Na4NBr (P-6m2)

This crystal was derived from Na4NCl (P-6m2; itself made from Na2S by substitution) by replacing Cl by Br.

How was it computed?
GPAW relaxed the cell in PBE, with GPAW's PBE PAW data sets, plane waves to 850 eV, Gaussian smearing of 0.02 eV. That geometry also served for the hybrid PBE0 (VASP).

Computing times, on virtual CPUs of a shared server
Method | k-points | One run
PBE (GPAW) | 7×7×3 | 96 s on 2 CPUs
TPSS (Quantum ESPRESSO) | 7×7×3 | not given
PBE0 (VASP) | 4×4×2 | not given
One run is the wall time to compute the 6-atom cell from scratch, at fixed geometry with those k-points, plus any analysis of its bands, orbitals and charges, which differs between methods.

A machine-learned potential finds that this structure, once disturbed, distorts and gains at least 214 meV per atom. The formation energy's elemental references include the Br2 molecule.

What does the calculation predict?
Method | Band gap (eV) | Formation energy (eV/atom) | Volume per atom (Å³) | Highest TO phonon at Γ (cm⁻¹)
PBE | 0.00 | −0.138 | 22.99 | 288
PBE0 | 0.53 | n/a | n/a | n/a

It has no band gap in PBE. Local-orbital WC in the program SIESTA has no result, as it relaxes the parent to another structure. Local-orbital LDA in the program CP2K has no result, as it relaxes the parent to another structure.

What is known of its stability?
At 0 K, PBE finds it unstable, with imaginary vibration at the zone centre (down to 138i cm⁻¹).

Where are the atoms?
data_Na4NBr
_symmetry_space_group_name_H-M 'P-6m2'
_symmetry_Int_Tables_number 187
_cell_length_a 4.494
_cell_length_b 4.494
_cell_length_c 7.887
_cell_angle_alpha 90
_cell_angle_beta 90
_cell_angle_gamma 120
loop_
_atom_site_label
_atom_site_fract_x
_atom_site_fract_y
_atom_site_fract_z
N1 0 0 0
Na1 0 0 0.5
Na2 0.3333 0.6667 0
Na3 0.6667 0.3333 0.1747
Br1 0.3333 0.6667 0.5